Relaxed structures: HfWO5

Biaxial strain was applied to HfWO5 in the (001) plane. Positive strain is tensile. Indices refer to the conventional cell of the ordered crystal (Pmm2). The atoms and the rest of the lattice relaxed, so that the only stress is the imposed one.

HfWO5 (Pmm2), relaxed in r2SCAN (VASP):
{"group": "Pmm2", "cell": {"a": 3.847, "b": 13.209, "c": 3.885}, "sites": [["Hf", "2h", 0.5, 0.354, 0.0175], ["O", "1a", 0, 0, 0.0068], ["O", "1d", 0.5, 0.5, 0.0173], ["O", "2g", 0, 0.1389, 0.4966], ["O", "2g", 0, 0.2868, 0.009], ["O", "2h", 0.5, 0.1496, 0.9979], ["O", "2h", 0.5, 0.3268, 0.5158], ["W", "2g", 0, 0.1433, 0.951]]}

HfWO5 (Pmm2), -1% biaxial strain in the (001) plane, relaxed in r2SCAN (VASP):
{"group": "Pmm2", "cell": {"a": 3.808, "b": 13.077, "c": 3.9}, "sites": [["Hf", "2h", 0.5, 0.3537, 0.0216], ["O", "1a", 0, 0, 0.0067], ["O", "1d", 0.5, 0.5, 0.0209], ["O", "2g", 0, 0.1388, 0.4933], ["O", "2g", 0, 0.2875, 0.0103], ["O", "2h", 0.5, 0.15, 0.9979], ["O", "2h", 0.5, 0.3269, 0.5191], ["W", "2g", 0, 0.1435, 0.9441]]}

HfWO5 (Pmm2), -1% biaxial strain in the (001) plane, relaxed in PBEsol (VASP):
{"group": "Pmm2", "cell": {"a": 3.808, "b": 13.067, "c": 3.884}, "sites": [["Hf", "2h", 0.5, 0.3535, 0.0188], ["O", "1a", 0, 0, 0.0055], ["O", "1d", 0.5, 0.5, 0.0188], ["O", "2g", 0, 0.1394, 0.4934], ["O", "2g", 0, 0.2885, 0.0099], ["O", "2h", 0.5, 0.1502, 0.9987], ["O", "2h", 0.5, 0.3253, 0.5169], ["W", "2g", 0, 0.1439, 0.9502]]}

HfWO5 (Pmm2), +1% biaxial strain in the (001) plane, relaxed in r2SCAN (VASP):
{"group": "Pmm2", "cell": {"a": 3.885, "b": 13.341, "c": 3.871}, "sites": [["Hf", "2h", 0.5, 0.3544, 0.0148], ["O", "1a", 0, 0, 0.0063], ["O", "1d", 0.5, 0.5, 0.0148], ["O", "2g", 0, 0.1388, 0.4987], ["O", "2g", 0, 0.2859, 0.008], ["O", "2h", 0.5, 0.1492, 0.9978], ["O", "2h", 0.5, 0.3268, 0.5136], ["W", "2g", 0, 0.1431, 0.9565]]}

HfWO5 (Pmm2), +1% biaxial strain in the (001) plane, relaxed in PBEsol (VASP):
{"group": "Pmm2", "cell": {"a": 3.885, "b": 13.33, "c": 3.855}, "sites": [["Hf", "2h", 0.5, 0.3542, 0.0119], ["O", "1a", 0, 0, 0.0051], ["O", "1d", 0.5, 0.5, 0.0121], ["O", "2g", 0, 0.1394, 0.4988], ["O", "2g", 0, 0.2869, 0.007], ["O", "2h", 0.5, 0.1493, 0.9988], ["O", "2h", 0.5, 0.3249, 0.5112], ["W", "2g", 0, 0.1433, 0.9637]]}

HfWO5 (Pmm2), +2% biaxial strain in the (001) plane, relaxed in r2SCAN (VASP):
{"group": "Pmm2", "cell": {"a": 3.924, "b": 13.473, "c": 3.859}, "sites": [["Hf", "2h", 0.5, 0.3547, 0.9876], ["O", "1a", 0, 0, 0.994], ["O", "1d", 0.5, 0.5, 0.9876], ["O", "2g", 0, 0.1387, 0.4996], ["O", "2g", 0, 0.2849, 0.9929], ["O", "2h", 0.5, 0.1487, 0.0021], ["O", "2h", 0.5, 0.3269, 0.4884], ["W", "2g", 0, 0.1427, 0.0385]]}

HfWO5 (Pmm2), +2% biaxial strain in the (001) plane, relaxed in PBEsol (VASP):
{"group": "Pmm2", "cell": {"a": 3.923, "b": 13.462, "c": 3.843}, "sites": [["Hf", "2h", 0.5, 0.3546, 0.9903], ["O", "1a", 0, 0, 0.9955], ["O", "1d", 0.5, 0.5, 0.9902], ["O", "2g", 0, 0.1392, 0.4999], ["O", "2g", 0, 0.2859, 0.994], ["O", "2h", 0.5, 0.1487, 0.0012], ["O", "2h", 0.5, 0.3249, 0.4908], ["W", "2g", 0, 0.143, 0.0309]]}

HfWO5 (Pmm2), +2% biaxial strain in the (001) plane, other dimensions held, relaxed in r2SCAN (VASP):
{"group": "Pmm2", "cell": {"a": 3.924, "b": 13.473, "c": 3.885}, "sites": [["Hf", "2h", 0.5, 0.3548, 0.0135], ["O", "1a", 0, 0, 0.0063], ["O", "1d", 0.5, 0.5, 0.0135], ["O", "2g", 0, 0.1387, 0.5013], ["O", "2g", 0, 0.2847, 0.0076], ["O", "2h", 0.5, 0.1487, 0.9972], ["O", "2h", 0.5, 0.3284, 0.5126], ["W", "2g", 0, 0.1427, 0.9579]]}

HfWO5 (Pmm2), +2% biaxial strain in the (001) plane, other dimensions held, relaxed in PBEsol (VASP):
{"group": "Pmm2", "cell": {"a": 3.923, "b": 13.462, "c": 3.868}, "sites": [["Hf", "2h", 0.5, 0.3546, 0.0111], ["O", "1a", 0, 0, 0.005], ["O", "1d", 0.5, 0.5, 0.0112], ["O", "2g", 0, 0.1391, 0.5009], ["O", "2g", 0, 0.2856, 0.0067], ["O", "2h", 0.5, 0.1487, 0.998], ["O", "2h", 0.5, 0.3266, 0.5105], ["W", "2g", 0, 0.1429, 0.9647]]}
